Relaxed structures: WP2

In WP2, one W atom in 12 was replaced by Se or Rh. All runs used one cell of 36 atoms, in which the atoms and the lattice relaxed.

WP2 (Cmc21), relaxed in r2SCAN+rVV10+SOC:
{"group": "Cmc2_1", "cell": {"a": 3.172, "b": 11.157, "c": 4.979}, "sites": [["P", "4a", 0, 0.299, 0.3004], ["P", "4a", 0, 0.4307, 0.6173], ["W", "4a", 0, 0.0933, 0.4993]]}

WP2 (Cmc21), relaxed in HSE12s+SOC:
{"group": "Cmc2_1", "cell": {"a": 3.156, "b": 11.109, "c": 4.951}, "sites": [["P", "4a", 0, 0.2987, 0.3004], ["P", "4a", 0, 0.4305, 0.6169], ["W", "4a", 0, 0.0931, 0.4997]]}

Se substituting for W in WP2 (Cmc21), 1 in 12, relaxed in r2SCAN:
36
Lattice="4.8445 -5.5939 -5.0101 -4.8445 -5.5939 -5.0101 4.8445 5.5979 -5.0147" pbc="T T T"
P 3.222 -6.356 -13.083
W 4.869 -4.536 -12.513
P 1.615 -2.243 -11.483
P 4.863 -2.214 -11.497
P 3.304 -4.802 -10.662
W 0 -1.039 -9.97
W 3.23 -1.039 -9.97
W 6.459 -1.029 -9.964
W 1.615 -6.557 -9.948
P -0.227 -3.327 -9.065
P 3.457 -3.327 -9.065
P 1.615 -8.913 -8.99
P 6.459 -3.342 -9.022
Se 1.615 -4.439 -8.259
P -0.159 -6.441 -8.117
P 3.389 -6.441 -8.117
P 4.852 -0.762 -8.072
P 1.615 -0.795 -8.033
W -1.684 -4.563 -7.461
W 4.913 -4.563 -7.461
W 3.205 1.057 -7.503
W 6.459 1.052 -7.472
P -1.626 -2.222 -6.465
P 4.855 -2.222 -6.465
P 3.211 3.38 -6.487
P 1.615 -2.261 -6.435
P 4.77 0.792 -5.652
P -0.016 -4.879 -5.619
P 3.246 -4.879 -5.619
P 1.615 0.787 -5.592
P -3.23 -4.817 -5.533
W 0.023 -1.046 -4.989
W 3.206 -1.046 -4.989
P 0 -3.394 -4.021
P 3.23 -3.394 -4.021
P 1.615 -0.795 -3.06

Se substituting for W in WP2 (Cmc21), 1 in 12, relaxed in PBEsol:
36
Lattice="4.7898 -5.5644 -4.9733 -4.7898 -5.5644 -4.9733 4.7898 5.5689 -4.9785" pbc="T T T"
P 3.186 -6.329 -12.987
W 4.814 -4.516 -12.429
P 1.597 -2.254 -11.387
P 4.808 -2.229 -11.408
P 3.266 -4.768 -10.577
W 1.597 -6.522 -9.882
W -0.006 -1.024 -9.905
W 3.199 -1.024 -9.905
W 6.386 -1.018 -9.9
P -0.243 -3.282 -8.99
P 3.436 -3.282 -8.99
P 6.386 -3.3 -8.951
P 1.597 -8.836 -8.917
Se 1.597 -4.424 -8.186
P -0.147 -6.404 -8.051
P 3.34 -6.404 -8.051
P 1.597 -0.811 -7.975
P 4.797 -0.765 -8.014
W 3.169 1.049 -7.456
W -1.668 -4.539 -7.409
W 4.861 -4.539 -7.409
W 6.386 1.045 -7.42
P 1.597 -2.3 -6.38
P -1.61 -2.238 -6.415
P 4.803 -2.238 -6.415
P 3.175 3.335 -6.435
P 0.008 -4.831 -5.599
P 3.185 -4.831 -5.599
P 1.597 0.788 -5.551
P 4.717 0.796 -5.603
P -3.193 -4.781 -5.484
W 0.022 -1.041 -4.961
W 3.172 -1.041 -4.961
P -0.001 -3.352 -3.989
P 3.194 -3.352 -3.989
P 1.597 -0.809 -3.041

Se substituting for W in WP2 (Cmc21), 1 in 12, relaxed in r2SCAN+rVV10+SOC:
36
Lattice="4.8312 -5.5838 -4.9969 -4.8312 -5.5838 -4.9969 4.8312 5.5875 -5.0012" pbc="T T T"
P 3.213 -6.346 -13.048
W 4.857 -4.53 -12.481
P 1.61 -2.243 -11.451
P 4.849 -2.214 -11.466
P 3.295 -4.791 -10.632
W 1.61 -6.545 -9.924
W 0 -1.036 -9.944
W 3.221 -1.036 -9.944
W 6.442 -1.025 -9.939
P 1.61 -8.892 -8.965
P -0.228 -3.316 -9.038
P 3.448 -3.316 -9.038
P 6.442 -3.332 -8.998
Se 1.61 -4.433 -8.233
P -0.156 -6.429 -8.095
P 3.377 -6.429 -8.095
P 4.839 -0.763 -8.051
P 1.61 -0.801 -8.012
W 6.442 1.049 -7.452
W 3.195 1.053 -7.484
W -1.68 -4.555 -7.441
W 4.901 -4.555 -7.441
P 3.203 3.369 -6.469
P 1.61 -2.268 -6.415
P -1.622 -2.223 -6.448
P 4.842 -2.223 -6.448
P -0.011 -4.864 -5.608
P 3.232 -4.864 -5.608
P 1.61 0.787 -5.579
P 4.757 0.793 -5.635
P -3.221 -4.806 -5.517
W 0.023 -1.044 -4.977
W 3.198 -1.044 -4.977
P -0.001 -3.383 -4.01
P 3.221 -3.383 -4.01
P 1.61 -0.798 -3.053

Se substituting for W in WP2 (Cmc21), 1 in 12, relaxed in HSE06:
36
Lattice="4.8127 -5.5646 -4.9772 -4.8127 -5.5646 -4.9772 4.8127 5.5691 -4.9823" pbc="T T T"
P 3.202 -6.325 -12.993
W 4.837 -4.515 -12.435
P 1.604 -2.237 -11.407
P 4.83 -2.212 -11.419
P 3.282 -4.77 -10.588
W 1.604 -6.513 -9.881
W -0.002 -1.029 -9.908
W 3.21 -1.029 -9.908
W 6.417 -1.016 -9.903
P -0.224 -3.3 -8.999
P 3.432 -3.3 -8.999
P 6.417 -3.314 -8.962
P 1.604 -8.858 -8.932
Se 1.604 -4.418 -8.21
P -0.159 -6.414 -8.062
P 3.367 -6.414 -8.062
P 1.604 -0.798 -7.974
P 4.819 -0.76 -8.016
W 3.185 1.05 -7.458
W -1.67 -4.543 -7.416
W 4.878 -4.543 -7.416
W 6.417 1.043 -7.426
P 1.604 -2.271 -6.388
P -1.616 -2.22 -6.421
P 4.824 -2.22 -6.421
P 3.191 3.352 -6.442
P -0.009 -4.845 -5.591
P 3.217 -4.845 -5.591
P 1.604 0.789 -5.555
P 4.74 0.795 -5.611
P -3.208 -4.79 -5.494
W 0.023 -1.036 -4.96
W 3.185 -1.036 -4.96
P 0.001 -3.367 -3.997
P 3.208 -3.367 -3.997
P 1.604 -0.799 -3.042

Rh substituting for W in WP2 (Cmc21), 1 in 12, relaxed in r2SCAN:
36
Lattice="4.7787 -5.5815 -4.9775 -4.7787 -5.5815 -4.9775 4.7787 5.6 -4.9984" pbc="T T T"
P 3.189 -6.339 -13.024
W 4.78 -4.505 -12.455
P 1.593 -2.23 -11.473
P 4.796 -2.21 -11.46
P 3.177 -4.787 -10.555
W 0.007 -1.043 -9.956
W 3.179 -1.043 -9.956
W 1.593 -6.596 -9.928
W 6.372 -1.036 -9.936
P 1.593 -8.918 -8.962
P -0.027 -3.334 -8.954
P 3.212 -3.334 -8.954
P 6.372 -3.316 -8.978
P -0.064 -6.378 -8.085
P 3.25 -6.378 -8.085
P 1.593 -0.737 -8.063
P 4.776 -0.758 -8.046
Rh 1.593 -4.322 -7.557
W -1.612 -4.55 -7.464
W 4.798 -4.55 -7.464
W 3.184 1.076 -7.477
W 6.372 1.053 -7.465
P -1.598 -2.242 -6.477
P 1.593 -2.212 -6.496
P 4.783 -2.242 -6.477
P 3.169 3.372 -6.483
P -0.023 -4.853 -5.577
P 3.209 -4.853 -5.577
P -3.186 -4.82 -5.555
P 1.593 0.793 -5.571
P 4.788 0.794 -5.577
W 0.006 -1.053 -4.988
W 3.18 -1.053 -4.988
P 0.012 -3.357 -4.006
P 3.173 -3.357 -4.006
P 1.593 -0.795 -3.083

Rh substituting for W in WP2 (Cmc21), 1 in 12, relaxed in PBEsol:
36
Lattice="4.7277 -5.5618 -4.9433 -4.7277 -5.5618 -4.9433 4.7277 5.5738 -4.9568" pbc="T T T"
P 3.154 -6.331 -12.934
W 4.728 -4.497 -12.371
P 1.576 -2.258 -11.382
P 4.74 -2.236 -11.372
P 3.143 -4.768 -10.48
W 1.576 -6.577 -9.869
W 0.007 -1.045 -9.888
W 3.145 -1.045 -9.888
W 6.304 -1.027 -9.883
P 1.576 -8.861 -8.896
P -0.024 -3.305 -8.883
P 3.176 -3.305 -8.883
P 6.304 -3.275 -8.907
P -0.047 -6.351 -8.018
P 3.199 -6.351 -8.018
P 1.576 -0.755 -8
P 4.725 -0.77 -7.99
Rh 1.576 -4.355 -7.467
W -1.6 -4.538 -7.419
W 4.752 -4.538 -7.419
W 6.304 1.04 -7.42
W 3.152 1.065 -7.428
P -1.583 -2.264 -6.427
P 4.735 -2.264 -6.427
P 1.576 -2.235 -6.433
P 3.139 3.325 -6.429
P -3.152 -4.795 -5.514
P -0.025 -4.816 -5.538
P 3.177 -4.816 -5.538
P 1.576 0.797 -5.524
P 4.736 0.794 -5.536
W 0.002 -1.046 -4.958
W 3.15 -1.046 -4.958
P 0.012 -3.314 -3.971
P 3.14 -3.314 -3.971
P 1.576 -0.808 -3.06

Rh substituting for W in WP2 (Cmc21), 1 in 12, relaxed in r2SCAN+rVV10+SOC:
36
Lattice="4.7635 -5.5736 -4.9667 -4.7635 -5.5736 -4.9667 4.7635 5.5911 -4.9863" pbc="T T T"
P 3.179 -6.333 -12.995
W 4.765 -4.5 -12.428
P 1.588 -2.232 -11.447
P 4.78 -2.212 -11.434
P 3.167 -4.779 -10.532
W 1.588 -6.588 -9.908
W 0.007 -1.042 -9.934
W 3.169 -1.042 -9.934
W 6.351 -1.034 -9.916
P 6.351 -3.307 -8.957
P 1.588 -8.902 -8.943
P -0.026 -3.327 -8.934
P 3.202 -3.327 -8.934
P -0.06 -6.369 -8.065
P 3.236 -6.369 -8.065
P 4.76 -0.759 -8.029
P 1.588 -0.741 -8.045
Rh 1.588 -4.324 -7.532
W 3.174 1.073 -7.461
W -1.607 -4.544 -7.449
W 4.783 -4.544 -7.449
W 6.351 1.05 -7.449
P -1.592 -2.244 -6.463
P 1.588 -2.214 -6.478
P 4.768 -2.244 -6.463
P 3.159 3.361 -6.467
P -0.022 -4.842 -5.565
P 3.198 -4.842 -5.565
P 1.588 0.793 -5.557
P 4.772 0.794 -5.565
P -3.176 -4.812 -5.544
W 0.005 -1.051 -4.977
W 3.17 -1.051 -4.977
P 0.012 -3.347 -3.996
P 3.163 -3.347 -3.996
P 1.588 -0.797 -3.076

Rh substituting for W in WP2 (Cmc21), 1 in 12, relaxed in HSE06:
36
Lattice="4.7538 -5.5518 -4.941 -4.7538 -5.5518 -4.941 4.7538 5.5737 -4.9654" pbc="T T T"
P 3.173 -6.307 -12.929
W 4.756 -4.483 -12.369
P 1.585 -2.226 -11.39
P 4.77 -2.203 -11.377
P 3.162 -4.752 -10.477
W 1.585 -6.55 -9.854
W 0.009 -1.029 -9.887
W 3.161 -1.029 -9.887
W 6.338 -1.019 -9.872
P 1.585 -8.858 -8.893
P -0.024 -3.306 -8.883
P 3.193 -3.306 -8.883
P 6.338 -3.286 -8.913
P -0.067 -6.348 -8.024
P 3.237 -6.348 -8.024
P 4.75 -0.755 -7.988
P 1.585 -0.736 -8.003
Rh 1.585 -4.308 -7.515
W -1.609 -4.532 -7.414
W 4.778 -4.532 -7.414
W 6.338 1.045 -7.417
W 3.167 1.069 -7.428
P 1.585 -2.216 -6.453
P -1.593 -2.237 -6.43
P 4.762 -2.237 -6.43
P 3.153 3.349 -6.436
P -3.169 -4.788 -5.512
P -0.025 -4.822 -5.54
P 3.194 -4.822 -5.54
P 1.585 0.796 -5.531
P 4.761 0.8 -5.536
W 0.008 -1.042 -4.958
W 3.162 -1.042 -4.958
P 0.013 -3.33 -3.977
P 3.156 -3.33 -3.977
P 1.585 -0.799 -3.06

Rh substituting for W in WP2 (Cmc21), 1 in 12, relaxed in HSE12s+SOC:
36
Lattice="4.7497 -5.5427 -4.9307 -4.7497 -5.5427 -4.9307 4.7497 5.5653 -4.956" pbc="T T T"
P 3.171 -6.295 -12.902
W 4.752 -4.475 -12.343
P 1.583 -2.219 -11.367
P 4.766 -2.196 -11.355
P 3.157 -4.745 -10.455
W 0.008 -1.025 -9.866
W 3.158 -1.025 -9.866
W 1.583 -6.541 -9.833
W 6.333 -1.017 -9.848
P 1.583 -8.846 -8.876
P -0.023 -3.302 -8.865
P 3.19 -3.302 -8.865
P 6.333 -3.285 -8.896
P -0.069 -6.339 -8.009
P 3.236 -6.339 -8.009
P 4.746 -0.752 -7.972
P 1.583 -0.732 -7.989
Rh 1.583 -4.284 -7.5
W -1.607 -4.525 -7.398
W 4.773 -4.525 -7.398
W 6.333 1.044 -7.401
W 3.164 1.067 -7.412
P -1.591 -2.231 -6.418
P 1.583 -2.207 -6.442
P 4.757 -2.231 -6.418
P 3.15 3.346 -6.424
P -3.166 -4.782 -5.501
P -0.024 -4.817 -5.529
P 3.19 -4.817 -5.529
P 1.583 0.795 -5.522
P 4.759 0.798 -5.524
W 0.008 -1.04 -4.947
W 3.158 -1.04 -4.947
P 0.014 -3.327 -3.97
P 3.153 -3.327 -3.97
P 1.583 -0.797 -3.055
